Relaxed structures: Ni2In3

A uniaxial stress strained Ni2In3 along [0001]. Positive strain is tensile. The atoms and the rest of the lattice relaxed, so that the only stress is the imposed one.

Ni2In3 (P-3m1), -2.4% uniaxial strain along [0001], relaxed in r2SCAN (VASP):
{"group": "P-3m1", "cell": {"a": 4.408, "c": 5.189}, "sites": [["In", "1a", 0, 0, 0], ["In", "2d", "1/3", "2/3", 0.6455], ["Ni", "2d", "1/3", "2/3", 0.1411]]}

Ni2In3 (P-3m1), -2.4% uniaxial strain along [0001], relaxed in PBEsol (VASP):
{"group": "P-3m1", "cell": {"a": 4.382, "c": 5.16}, "sites": [["In", "1a", 0, 0, 0], ["In", "2d", "1/3", "2/3", 0.6449], ["Ni", "2d", "1/3", "2/3", 0.1404]]}

Ni2In3 (P-3m1), -2.4% uniaxial strain along [0001], relaxed in SG4 (VASP):
{"group": "P-3m1", "cell": {"a": 4.381, "c": 5.164}, "sites": [["In", "1a", 0, 0, 0], ["In", "2d", "1/3", "2/3", 0.6447], ["Ni", "2d", "1/3", "2/3", 0.1399]]}

Ni2In3 (P-3m1), -1.2% uniaxial strain along [0001], relaxed in r2SCAN (VASP):
{"group": "P-3m1", "cell": {"a": 4.392, "c": 5.252}, "sites": [["In", "1a", 0, 0, 0], ["In", "2d", "1/3", "2/3", 0.6461], ["Ni", "2d", "1/3", "2/3", 0.1414]]}

Ni2In3 (P-3m1), -1.2% uniaxial strain along [0001], relaxed in PBEsol (VASP):
{"group": "P-3m1", "cell": {"a": 4.366, "c": 5.223}, "sites": [["In", "1a", 0, 0, 0], ["In", "2d", "1/3", "2/3", 0.6455], ["Ni", "2d", "1/3", "2/3", 0.1408]]}

Ni2In3 (P-3m1), -1.2% uniaxial strain along [0001], relaxed in SG4 (VASP):
{"group": "P-3m1", "cell": {"a": 4.365, "c": 5.227}, "sites": [["In", "1a", 0, 0, 0], ["In", "2d", "1/3", "2/3", 0.6453], ["Ni", "2d", "1/3", "2/3", 0.1403]]}

Ni2In3 (P-3m1), +1.2% uniaxial strain along [0001], relaxed in r2SCAN (VASP):
{"group": "P-3m1", "cell": {"a": 4.365, "c": 5.38}, "sites": [["In", "1a", 0, 0, 0], ["In", "2d", "1/3", "2/3", 0.6475], ["Ni", "2d", "1/3", "2/3", 0.142]]}

Ni2In3 (P-3m1), +1.2% uniaxial strain along [0001], relaxed in PBEsol (VASP):
{"group": "P-3m1", "cell": {"a": 4.338, "c": 5.35}, "sites": [["In", "1a", 0, 0, 0], ["In", "2d", "1/3", "2/3", 0.6468], ["Ni", "2d", "1/3", "2/3", 0.1414]]}

Ni2In3 (P-3m1), +1.2% uniaxial strain along [0001], relaxed in SG4 (VASP):
{"group": "P-3m1", "cell": {"a": 4.339, "c": 5.354}, "sites": [["In", "1a", 0, 0, 0], ["In", "2d", "1/3", "2/3", 0.6466], ["Ni", "2d", "1/3", "2/3", 0.1408]]}

Ni2In3 (P-3m1), +2.4% uniaxial strain along [0001], relaxed in r2SCAN (VASP):
{"group": "P-3m1", "cell": {"a": 4.353, "c": 5.444}, "sites": [["In", "1a", 0, 0, 0], ["In", "2d", "1/3", "2/3", 0.6482], ["Ni", "2d", "1/3", "2/3", 0.1422]]}

Ni2In3 (P-3m1), +2.4% uniaxial strain along [0001], relaxed in PBEsol (VASP):
{"group": "P-3m1", "cell": {"a": 4.326, "c": 5.414}, "sites": [["In", "1a", 0, 0, 0], ["In", "2d", "1/3", "2/3", 0.6475], ["Ni", "2d", "1/3", "2/3", 0.1417]]}

Ni2In3 (P-3m1), +2.4% uniaxial strain along [0001], relaxed in SG4 (VASP):
{"group": "P-3m1", "cell": {"a": 4.327, "c": 5.418}, "sites": [["In", "1a", 0, 0, 0], ["In", "2d", "1/3", "2/3", 0.6474], ["Ni", "2d", "1/3", "2/3", 0.141]]}

Ni2In3 (P-3m1), +2.4% uniaxial strain along [0001], other dimensions held, relaxed in r2SCAN (VASP):
{"group": "P-3m1", "cell": {"a": 4.378, "c": 5.444}, "sites": [["In", "1a", 0, 0, 0], ["In", "2d", "1/3", "2/3", 0.6482], ["Ni", "2d", "1/3", "2/3", 0.1417]]}

Ni2In3 (P-3m1), +2.4% uniaxial strain along [0001], other dimensions held, relaxed in PBEsol (VASP):
{"group": "P-3m1", "cell": {"a": 4.351, "c": 5.414}, "sites": [["In", "1a", 0, 0, 0], ["In", "2d", "1/3", "2/3", 0.6475], ["Ni", "2d", "1/3", "2/3", 0.1411]]}

Ni2In3 (P-3m1), +2.4% uniaxial strain along [0001], other dimensions held, relaxed in SG4 (VASP):
{"group": "P-3m1", "cell": {"a": 4.351, "c": 5.418}, "sites": [["In", "1a", 0, 0, 0], ["In", "2d", "1/3", "2/3", 0.6473], ["Ni", "2d", "1/3", "2/3", 0.1404]]}
